Computed properties of TiMoFe (Imma)

TiMoFe was built from ScMoFe (Imma) by replacing Sc by Ti.

The geometry is from PBEsol (VASP, 500 eV cutoff) under symmetry constraints. Values from the machine-learned potential SevenNet-0 follow a separate relaxation.

Computing times, on virtual CPUs of a shared AMD EPYC server
Method | k-points | One run
PBEsol (VASP) | 10×10×10 | not given
SevenNet-0 | n/a | under 1 s on 1 CPU
PBEsol+DMFT (w2dynamics) | 8×8×8 | 22 min on 8 CPUs
One run is the wall time to compute the 6-atom cell from scratch, at fixed geometry with those k-points, plus any analysis of its bands, orbitals and charges, which differs between methods. DMFT's k-points and times are for primitive cells, which can have fewer atoms, and one run covers its bands and all the iterations of its loop.

The properties listed below are for a state with no moment on Fe. The density of states is a broadened average over interpolated bands, and can be 20% or more from the value at the Fermi level itself.

The crystal is orthorhombic (Imma). Its primitive cell in POSCAR format:
TiMoFe
1.0
-2.5029 2.5261 3.3484
2.5029 -2.5261 3.3484
2.5029 2.5261 -3.3484
Ti Fe Mo
2 2 2
Direct
0.8805 0.6305 0.25
0.1195 0.3695 0.75
0 0 0
0.5 0 0.5
0.5 0.5 0.5
0.5 0 0

Formation energy (eV/atom): PBEsol gives −0.110, SevenNet-0 gives −0.197
Volume per atom (Å³): PBEsol gives 14.11, SevenNet-0 gives 14.61
Bulk modulus (GPa): SevenNet-0 gives 177
Density of states at E_F (states/eV per atom): PBEsol gives 1.05

It has no band gap in PBEsol, and the states at the Fermi level are mainly Fe d, Ti d and Mo d. Dynamical mean-field theory (PBEsol+DMFT in w2dynamics; U = 6.6 eV and J = 0.82 eV on Fe d; U = 3.2 eV and J = 0.53 eV on Mo d; U = 3.7 eV and J = 0.57 eV on Ti d) describes the paramagnet at 600 K. Such results depend on U and J. The paramagnet is a Fermi liquid. It has a mass enhancement of 1.3 and no large unscreened d moment.

At 0 K, SevenNet-0 finds it unstable, with imaginary vibration at the zone centre (down to 39i cm⁻¹).